Relaxed structures: SrSO4

The amount of Se in SrSO4 was varied, by putting it in place of one S atom in cells of 48 and 24 atoms. In each cell the atoms and the lattice relaxed.

SrSO4 (Pnma), relaxed in HSE06:
{"group": "Pnma", "cell": {"a": 8.376, "b": 5.413, "c": 6.906}, "sites": [["O", "4c", 0.0957, 0.75, 0.4086], ["O", "4c", 0.1913, 0.25, 0.5404], ["O", "8d", 0.0768, 0.0281, 0.808], ["S", "4c", 0.0611, 0.25, 0.683], ["Sr", "4c", 0.1845, 0.25, 0.1573]]}

SrSO4 (Pnma), relaxed in PBEsol:
{"group": "Pnma", "cell": {"a": 8.327, "b": 5.339, "c": 6.858}, "sites": [["O", "4c", 0.0965, 0.75, 0.4098], ["O", "4c", 0.1957, 0.25, 0.5401], ["O", "8d", 0.0781, 0.0231, 0.8112], ["S", "4c", 0.0624, 0.25, 0.6838], ["Sr", "4c", 0.1841, 0.25, 0.157]]}

SrSO4 (Pnma), relaxed in r2SCAN:
{"group": "Pnma", "cell": {"a": 8.361, "b": 5.353, "c": 6.883}, "sites": [["O", "4c", 0.0943, 0.75, 0.4095], ["O", "4c", 0.1952, 0.25, 0.542], ["O", "8d", 0.0781, 0.0249, 0.8105], ["S", "4c", 0.0629, 0.25, 0.6842], ["Sr", "4c", 0.1838, 0.25, 0.1572]]}

SrSO4 (Pnma), relaxed in r2SCAN+rVV10:
{"group": "Pnma", "cell": {"a": 8.318, "b": 5.307, "c": 6.844}, "sites": [["O", "4c", 0.0937, 0.75, 0.4105], ["O", "4c", 0.1976, 0.25, 0.543], ["O", "8d", 0.0786, 0.0232, 0.8119], ["S", "4c", 0.0638, 0.25, 0.6849], ["Sr", "4c", 0.1833, 0.25, 0.1577]]}

SrSO4 (Pnma), relaxed in r2SCAN0:
{"group": "Pnma", "cell": {"a": 8.313, "b": 5.337, "c": 6.847}, "sites": [["O", "4c", 0.0937, 0.75, 0.4098], ["O", "4c", 0.1944, 0.25, 0.5422], ["O", "8d", 0.0778, 0.0263, 0.8094], ["S", "4c", 0.0628, 0.25, 0.6839], ["Sr", "4c", 0.1837, 0.25, 0.1572]]}

Se substituting for S in SrSO4 (Pnma), 12.5% Se, relaxed in HSE06:
48
Lattice="-0.0017 5.4478 6.941 -0.0017 -5.4478 6.941 8.3954 -5.4478 -0.0021" pbc="T T T"
O 7.74 -5.62 1.332
O 3.527 -2.557 2.137
S 7.876 -6.811 2.211
Sr 5.712 -4.086 2.308
O 0.787 -1.328 2.864
O 6.777 -6.823 3.188
O 1.755 1.362 3.657
O 7.456 -4.086 4.039
Sr 2.663 -1.419 4.557
Se 0.523 1.362 4.722
O 4.846 -5.29 4.812
O 4.846 -2.881 4.812
O 4.806 0.159 4.803
O 0.643 -2.886 5.608
S 4.709 -4.086 5.67
O 0.663 0.038 5.685
S 4.69 1.362 5.665
O 0.663 2.686 5.685
Sr 6.829 -6.859 5.845
Sr 6.829 -1.312 5.845
O 3.381 -4.086 6.278
O 3.397 1.362 6.339
O 5.81 1.362 6.622
O 5.78 -4.086 6.675
O 2.611 -6.786 7.215
O 2.611 -1.386 7.215
O 5.012 -6.871 7.575
O 5.012 -1.3 7.575
Sr 1.568 -4.086 8.005
Sr 1.543 1.362 8.053
S 3.696 -6.812 8.203
S 3.696 -1.359 8.203
O 7.738 -8 8.273
O 7.769 -5.594 8.305
O 7.769 -2.577 8.305
O 3.602 -5.603 9.054
O 3.602 -2.569 9.054
O 3.525 -0.166 9.078
S 7.874 -6.809 9.152
Sr 5.753 -4.086 9.324
O 0.786 -1.396 9.805
O 6.776 -6.796 10.129
O 1.58 1.362 10.69
O 7.574 -4.086 11.068
Sr 2.661 -1.304 11.498
O 4.804 -2.883 11.744
S 0.499 1.362 11.688
O 0.641 0.162 12.549

Se substituting for S in SrSO4 (Pnma), 12.5% Se, relaxed in PBEsol:
48
Lattice="-0.0018 5.3709 6.8912 -0.0018 -5.3709 6.8912 8.3509 -5.3709 -0.0022" pbc="T T T"
O 7.688 -5.51 1.3
O 3.492 -2.546 2.149
S 7.821 -6.711 2.189
Sr 5.675 -4.028 2.285
O 0.787 -1.303 2.854
O 6.703 -6.726 3.165
O 1.791 1.343 3.629
O 7.4 -4.028 4.012
Sr 2.652 -1.402 4.521
O 4.789 0.13 4.745
Se 0.533 1.343 4.694
O 4.836 -5.243 4.755
O 4.836 -2.813 4.755
S 4.694 -4.028 5.622
O 0.65 -2.818 5.59
S 4.679 1.343 5.618
O 0.676 0.007 5.673
O 0.676 2.679 5.673
Sr 6.796 -6.76 5.803
Sr 6.796 -1.296 5.803
O 3.35 -4.028 6.228
O 3.382 1.343 6.311
O 5.776 -4.028 6.637
O 5.824 1.343 6.569
O 2.563 -6.69 7.16
O 2.563 -1.366 7.16
O 4.993 -6.786 7.516
O 4.993 -1.271 7.516
Sr 1.554 -4.028 7.943
Sr 1.531 1.343 7.99
O 7.686 -7.918 8.191
S 3.665 -6.718 8.15
O 7.717 -5.492 8.222
O 7.717 -2.565 8.222
S 3.665 -1.339 8.15
O 3.574 -5.495 9.007
O 3.574 -2.562 9.007
O 3.49 -0.139 9.04
S 7.82 -6.716 9.08
Sr 5.722 -4.028 9.262
O 0.785 -1.382 9.745
O 6.701 -6.701 10.056
O 1.603 1.343 10.607
O 7.524 -4.028 10.982
Sr 2.65 -1.283 11.412
O 4.788 -2.815 11.636
S 0.505 1.343 11.609
O 0.648 0.133 12.481

Se substituting for S in SrSO4 (Pnma), 12.5% Se, relaxed in r2SCAN:
48
Lattice="-0.001 5.385 6.9149 -0.001 -5.385 6.9149 8.3841 -5.385 -0.0012" pbc="T T T"
O 7.719 -5.533 1.311
O 3.509 -2.545 2.149
S 7.849 -6.729 2.194
Sr 5.696 -4.039 2.301
O 0.773 -1.312 2.857
O 6.736 -6.742 3.165
O 1.79 1.346 3.658
O 7.454 -4.039 4.028
Sr 2.666 -1.401 4.536
Se 0.539 1.346 4.716
O 4.855 -5.247 4.775
O 4.855 -2.831 4.775
O 4.813 0.14 4.768
S 4.719 -4.039 5.638
O 0.653 -2.835 5.603
S 4.702 1.346 5.637
O 0.678 0.018 5.686
O 0.678 2.674 5.686
Sr 6.827 -6.774 5.826
Sr 6.827 -1.304 5.826
O 3.388 -4.039 6.254
O 3.411 1.346 6.325
O 5.802 -4.039 6.642
O 5.839 1.346 6.586
O 2.577 -6.709 7.198
O 2.577 -1.369 7.198
O 4.994 -6.795 7.544
O 4.994 -1.283 7.544
Sr 1.557 -4.039 7.972
Sr 1.537 1.346 8.021
O 7.718 -7.929 8.225
S 3.676 -6.734 8.182
S 3.676 -1.343 8.182
O 7.744 -5.516 8.254
O 7.744 -2.561 8.254
O 3.584 -5.52 9.036
O 3.584 -2.557 9.036
S 7.848 -6.733 9.109
O 3.508 -0.148 9.064
Sr 5.742 -4.039 9.294
O 0.772 -1.381 9.772
O 6.735 -6.721 10.08
O 1.609 1.346 10.657
O 7.577 -4.039 11.02
Sr 2.665 -1.292 11.451
O 4.812 -2.833 11.683
S 0.514 1.346 11.651
O 0.652 0.143 12.518

Se substituting for S in SrSO4 (Pnma), 12.5% Se, relaxed in r2SCAN+rVV10:
48
Lattice="-0.0007 5.3394 6.8736 -0.0007 -5.3394 6.8736 8.3438 -5.3394 -0.0008" pbc="T T T"
O 7.677 -5.476 1.292
O 3.488 -2.532 2.147
S 7.803 -6.67 2.176
Sr 5.663 -4.005 2.287
O 0.764 -1.297 2.847
O 6.683 -6.682 3.14
O 1.803 1.335 3.646
O 7.423 -4.005 3.998
Sr 2.658 -1.388 4.512
O 4.839 -5.211 4.735
O 4.839 -2.798 4.735
O 4.794 0.13 4.73
Se 0.544 1.335 4.694
S 4.706 -4.005 5.599
O 0.655 -2.802 5.579
S 4.688 1.335 5.599
O 0.68 0.009 5.666
O 0.68 2.661 5.666
Sr 6.799 -6.716 5.788
Sr 6.799 -1.293 5.788
O 3.378 -4.005 6.222
O 3.401 1.335 6.296
O 5.831 1.335 6.54
O 5.795 -4.005 6.597
O 2.545 -6.652 7.161
O 2.545 -1.357 7.161
O 4.965 -6.737 7.493
O 4.965 -1.272 7.493
Sr 1.546 -4.005 7.929
Sr 1.525 1.335 7.974
S 3.651 -6.677 8.137
S 3.651 -1.332 8.137
O 7.677 -7.873 8.165
O 7.703 -5.462 8.196
O 7.703 -2.547 8.196
S 7.802 -6.678 9.05
O 3.562 -5.463 8.992
O 3.562 -2.546 8.992
O 3.487 -0.138 9.021
Sr 5.711 -4.005 9.236
O 0.763 -1.373 9.721
O 6.682 -6.666 10.013
O 1.62 1.335 10.597
O 7.544 -4.005 10.948
Sr 2.657 -1.281 11.386
O 4.793 -2.799 11.603
S 0.519 1.335 11.585
O 0.654 0.133 12.452

Se substituting for S in SrSO4 (Pnma), 12.5% Se, relaxed in r2SCAN0:
48
Lattice="-0.0008 5.3701 6.8813 -0.0008 -5.3701 6.8813 8.333 -5.3701 -0.0009" pbc="T T T"
O 7.674 -5.527 1.311
O 3.492 -2.53 2.13
S 7.802 -6.71 2.187
Sr 5.661 -4.028 2.291
O 0.763 -1.305 2.848
O 6.7 -6.723 3.148
O 1.77 1.343 3.645
O 7.421 -4.028 3.996
Sr 2.65 -1.396 4.518
Se 0.534 1.343 4.69
O 4.823 -5.224 4.759
O 4.823 -2.831 4.759
O 4.779 0.148 4.753
S 4.692 -4.028 5.613
O 0.648 -2.836 5.569
O 0.667 0.029 5.648
S 4.67 1.343 5.612
O 0.667 2.656 5.648
Sr 6.786 -6.759 5.794
Sr 6.786 -1.297 5.794
O 3.375 -4.028 6.229
O 3.39 1.343 6.294
O 5.765 -4.028 6.605
O 5.793 1.343 6.555
O 2.567 -6.69 7.165
O 2.567 -1.365 7.165
O 4.96 -6.773 7.504
O 4.96 -1.282 7.504
Sr 1.55 -4.028 7.938
Sr 1.526 1.343 7.984
S 3.655 -6.715 8.139
S 3.655 -1.34 8.139
O 7.674 -7.898 8.193
O 7.703 -5.508 8.225
O 7.703 -2.547 8.225
O 3.566 -5.513 8.985
O 3.566 -2.542 8.985
O 3.491 -0.155 9.011
S 7.801 -6.715 9.068
Sr 5.707 -4.028 9.246
O 0.763 -1.38 9.73
O 6.699 -6.702 10.029
O 1.592 1.343 10.606
O 7.534 -4.028 10.968
Sr 2.649 -1.289 11.4
O 4.779 -2.833 11.634
S 0.51 1.343 11.593
O 0.647 0.15 12.45

Se substituting for S in SrSO4 (Pnma), 25% Se, relaxed in HSE06:
24
Lattice="0 5.4841 0 -0.0032 0 6.9759 8.4147 0 -0.0038" pbc="T T T"
O 2.642 4.113 0.265
O 5.041 4.113 0.638
Sr 1.567 1.371 1.088
S 3.72 4.113 1.259
O 7.775 2.909 1.37
O 7.775 5.318 1.37
O 3.583 2.911 2.122
O 3.583 5.315 2.122
S 7.888 4.113 2.233
Sr 5.734 1.371 2.328
O 0.776 4.113 2.901
O 6.785 4.113 3.204
O 1.731 1.371 3.672
O 7.454 1.371 4.088
Sr 2.688 4.113 4.568
O 4.82 0.165 4.836
Se 0.511 1.371 4.754
O 4.82 2.577 4.836
O 0.664 0.049 5.715
S 4.698 1.371 5.694
O 0.664 2.693 5.715
Sr 6.829 4.113 5.872
O 3.391 1.371 6.343
O 5.798 1.371 6.673

Se substituting for S in SrSO4 (Pnma), 25% Se, relaxed in PBEsol:
24
Lattice="0 5.4044 0 -0.0021 0 6.9248 8.3724 0 -0.0025" pbc="T T T"
O 2.595 4.053 0.258
O 5.024 4.053 0.629
Sr 1.555 1.351 1.074
O 7.727 2.838 1.339
S 3.69 4.053 1.255
O 7.727 5.268 1.339
O 3.552 2.841 2.129
O 3.552 5.265 2.129
S 7.834 4.053 2.212
Sr 5.702 1.351 2.309
O 0.772 4.053 2.895
O 6.707 4.053 3.179
O 1.766 1.351 3.642
O 7.401 1.351 4.062
Sr 2.679 4.053 4.528
Se 0.521 1.351 4.725
O 4.811 0.136 4.777
O 4.811 2.567 4.777
S 4.69 1.351 5.646
O 0.677 0.018 5.702
O 0.677 2.685 5.702
Sr 6.797 4.053 5.827
O 3.371 1.351 6.303
O 5.807 1.351 6.627

Se substituting for S in SrSO4 (Pnma), 25% Se, relaxed in r2SCAN:
24
Lattice="0 5.4172 0 -0.0011 0 6.9509 8.4045 0 -0.0013" pbc="T T T"
O 2.607 4.063 0.275
O 5.022 4.063 0.635
Sr 1.559 1.354 1.083
O 7.754 2.854 1.348
S 3.698 4.063 1.265
O 7.754 5.271 1.348
O 3.564 2.857 2.134
O 3.564 5.268 2.134
S 7.861 4.063 2.217
Sr 5.722 1.354 2.323
O 0.76 4.063 2.896
O 6.741 4.063 3.18
O 1.768 1.354 3.673
O 7.455 1.354 4.074
Sr 2.69 4.063 4.548
Se 0.528 1.354 4.747
O 4.832 0.146 4.801
O 4.832 2.563 4.801
O 0.678 0.029 5.716
S 4.714 1.354 5.665
O 0.678 2.68 5.716
Sr 6.826 4.063 5.852
O 3.405 1.354 6.326
O 5.828 1.354 6.639

Se substituting for S in SrSO4 (Pnma), 25% Se, relaxed in r2SCAN+rVV10:
24
Lattice="0 5.3717 0 -0.0003 0 6.9053 8.3654 0 -0.0003" pbc="T T T"
O 2.575 4.029 0.279
O 4.993 4.029 0.624
Sr 1.546 1.343 1.077
O 7.712 2.821 1.329
S 3.672 4.029 1.261
O 7.712 5.236 1.329
O 3.542 2.825 2.131
O 3.542 5.233 2.131
S 7.814 4.029 2.198
Sr 5.688 1.343 2.309
O 0.748 4.029 2.886
O 6.687 4.029 3.153
O 1.781 1.343 3.655
O 7.426 1.343 4.042
Sr 2.684 4.029 4.518
Se 0.534 1.343 4.72
O 4.818 0.135 4.758
O 4.818 2.55 4.758
S 4.703 1.343 5.623
O 0.682 0.019 5.691
O 0.682 2.666 5.691
Sr 6.802 4.029 5.815
O 3.398 1.343 6.291
O 5.823 1.343 6.591

Se substituting for S in SrSO4 (Pnma), 25% Se, relaxed in r2SCAN0:
24
Lattice="0 5.4048 0 -0.0014 0 6.9133 8.3526 0 -0.0016" pbc="T T T"
O 2.596 4.054 0.274
O 4.987 4.054 0.627
Sr 1.549 1.351 1.079
O 7.71 2.857 1.349
S 3.676 4.054 1.255
O 7.71 5.25 1.349
O 3.545 2.86 2.114
O 3.545 5.248 2.114
S 7.813 4.054 2.208
Sr 5.684 1.351 2.311
O 0.749 4.054 2.887
O 6.704 4.054 3.162
O 1.746 1.351 3.655
O 7.419 1.351 4.043
Sr 2.675 4.054 4.526
Se 0.523 1.351 4.718
O 4.8 0.154 4.782
O 4.8 2.549 4.782
S 4.684 1.351 5.637
O 0.669 0.04 5.674
O 0.669 2.662 5.674
Sr 6.788 4.054 5.822
O 3.388 1.351 6.293
O 5.786 1.351 6.602
